Crystal record: Au2ZnSiS3Se (Cm)

This crystal was derived from Ag2HgSiS3Se (Cm) by replacing Ag by Au, then replacing Hg by Zn.

VASP relaxed the cell in r2SCAN, with PBE PAW potentials (Si, S, Zn, Se, Au), a 450 eV cutoff, Gaussian smearing of 0.02 eV. That geometry also served for G0W0@HSE06 (VASP). A copy was also relaxed with PBEsol (VASP).

Computing times, on virtual CPUs of a shared Intel Xeon server
Method | k-points | One run
r2SCAN (VASP) | 5×5×5 | 4.7 min on 2 CPUs
PBEsol (VASP) | 5×5×5 | 98 s on 1 CPU
r2SCANh (VASP) | 3×3×3 | 2.1 min on 8 CPUs
G0W0@HSE06 (VASP) | 2×2×2 | 12 min on 16 CPUs
evGW0@r2SCAN (VASP) | 2×2×2 | 14 min on 16 CPUs
One run is the wall time to compute the 8-atom cell from scratch, at fixed geometry with those k-points, plus any analysis of its bands, orbitals and charges, which differs between methods.

The G0W0@HSE06 k-mesh misses a band edge, which was reached by a step of 0.19 eV along the r2SCAN bands. The formation energy's elemental references include the S8 molecule. Optical values are for the mean permittivity over polarisations, from direct transitions, broadened by 0.1 eV or more, and lack excitons, local fields and phonons. They have a k-mesh of their own (8×8×8), which can leave them a few per cent off. For G0W0@HSE06 they come from the transitions of r2SCAN, all moved by the difference between the direct gaps, which can jump by a few tenths of an eV where that gap changes its k-point or its bands. The onset of absorption is not the band gap. In tests on known crystals, it was typically 23% too low in PBEsol and 8% too low in r2SCAN.

The crystal is monoclinic (Cm). Its primitive cell in extended XYZ format, in Å:
8
Lattice="4.1758 -3.7385 0.0791 4.1758 3.7385 0.0791 -4.0657 0 5.6765" pbc="T T T"
Si -1.793 0 2.804
S 0.055 0 1.736
S 2.109 2.003 4.148
S 2.109 -2.003 4.148
Se 4.699 0 1.633
Au 3.493 -2.246 0.092
Au 3.493 2.246 0.092
Zn 3.038 0 3.348

At 0 K, PBEsol finds no imaginary vibration at the zone centre.

Property | Method and value
Band gap (eV) | r2SCAN gives 1.34, G0W0@HSE06 gives 2.11, PBEsol gives 0.85
Formation energy (eV/atom) | r2SCAN gives −0.382, PBEsol gives −0.299
Volume per atom (Å³) | r2SCAN gives 22.45, PBEsol gives 20.93
Onset of strong absorption (10 per μm), in eV | r2SCAN gives 2.69, G0W0@HSE06 gives 3.13, PBEsol gives 2.09

In r2SCAN the gap is indirect; the valence edge is mainly Se p, Au d and S p. The self-consistent evGW0@r2SCAN in the program VASP gives a band gap of 1.92 eV. The hybrid HSE06 in the program VASP has no result, as it relaxes the crystal to another structure.